Relaxed structures: TiSnGe2O8

One point defect at a time was put into TiSnGe2O8: O vacancy (next to 2 Ge and 1 Ti); Ge vacancy; Sn-on-Ge antisite. The perfect cell has 24 atoms. Its lattice was held, and the atoms relaxed.

TiSnGe2O8 (Cmmm), relaxed in LDA (CP2K):
{"group": "Cmmm", "cell": {"a": 6.353, "b": 6.403, "c": 5.898}, "sites": [["Ge", "4k", 0, 0, 0.2551], ["O", "4i", 0, 0.1833, 0], ["O", "4j", 0, 0.1908, 0.5], ["O", "8o", 0.2048, 0.5, 0.2618], ["Sn", "2b", 0, 0.5, 0], ["Ti", "2c", 0, 0.5, 0.5]]}

A neutral O vacancy (next to 2 Ge and 1 Ti) in TiSnGe2O8 (Cmmm), 24-atom cell, relaxed in PBEsol (VASP):
{"group": "Imm2", "cell": {"a": 6.426, "b": 11.929, "c": 6.487}, "sites": [["Ge", "4d", 0, 0.1217, 0.9938], ["Ge", "4d", 0, 0.3778, 0.0147], ["O", "2a", 0, 0, 0.1877], ["O", "2a", 0, 0, 0.806], ["O", "2b", 0, 0.5, 0.8016], ["O", "4d", 0, 0.243, 0.1857], ["O", "4d", 0, 0.2529, 0.8194], ["O", "8e", 0.2025, 0.3826, 0.4849], ["O", "8e", 0.2047, 0.1176, 0.5058], ["Sn", "4d", 0, 0.2497, 0.5024], ["Ti", "2a", 0, 0, 0.4939], ["Ti", "2b", 0, 0.5, 0.5246]]}

A neutral O vacancy (next to 2 Ge and 1 Ti) in TiSnGe2O8 (Cmmm), 24-atom cell, relaxed in LDA (CP2K):
{"group": "Imm2", "cell": {"a": 6.353, "b": 11.797, "c": 6.403}, "sites": [["Ge", "4d", 0, 0.1221, 0.0143], ["Ge", "4d", 0, 0.3782, 0.9942], ["O", "2a", 0, 0, 0.8023], ["O", "2b", 0, 0.5, 0.1872], ["O", "2b", 0, 0.5, 0.8068], ["O", "4d", 0, 0.2473, 0.8189], ["O", "4d", 0, 0.2568, 0.1857], ["O", "8e", 0.2026, 0.1181, 0.4855], ["O", "8e", 0.205, 0.382, 0.5058], ["Sn", "4d", 0, 0.2505, 0.5024], ["Ti", "2a", 0, 0, 0.5224], ["Ti", "2b", 0, 0.5, 0.4941]]}

A neutral Sn-on-Ge antisite in TiSnGe2O8 (Cmmm), 24-atom cell, relaxed in PBEsol (VASP):
24
Lattice="0 6.4265 0 -6.4869 0 0 3.2435 -3.2132 5.9643" pbc="T T T"
Sn -3.243 0 0.032
Sn 0 3.213 0.017
O -4.471 3.213 0.122
O -2.016 3.213 0.122
Ge 0 0 1.458
O -3.243 1.328 1.57
O 0 1.885 1.576
Ge -3.243 3.213 1.576
O 0 4.542 1.576
O -3.243 5.099 1.57
O -1.29 0 2.843
O 1.29 0 2.843
Ti 0 3.213 2.944
Ti -3.243 0 2.962
O -4.483 3.213 3.005
O -2.003 3.213 3.005
O 0 -1.983 4.405
O -3.243 -1.302 4.406
Sn 0 0 4.438
O -3.243 1.302 4.406
O 0 1.983 4.405
Ge -3.243 3.213 4.442
O -2.055 3.213 5.942
O 2.055 3.213 5.942

A neutral Sn-on-Ge antisite in TiSnGe2O8 (Cmmm), 24-atom cell, relaxed in LDA (CP2K):
24
Lattice="0 6.3527 0 -6.4026 0 0 3.2013 -3.1764 5.8985" pbc="T T T"
Sn -3.201 0 0.029
Sn 0 3.176 0.018
O -4.413 3.176 0.116
O -1.99 3.176 0.116
Ge 0 0 1.441
O -3.201 1.311 1.546
O -3.201 5.041 1.546
O 0 1.863 1.553
Ge -3.201 3.176 1.556
O 0 4.489 1.553
O -1.267 0 2.814
O 1.267 0 2.814
Ti -3.201 0 2.929
Ti 0 3.176 2.912
O -4.42 3.176 2.971
O -1.982 3.176 2.971
O 0 -1.956 4.365
O -3.201 -1.287 4.365
Sn 0 0 4.39
O -3.201 1.287 4.365
O 0 1.956 4.365
Ge -3.201 3.176 4.395
O -2.028 3.176 5.878
O 2.028 3.176 5.878
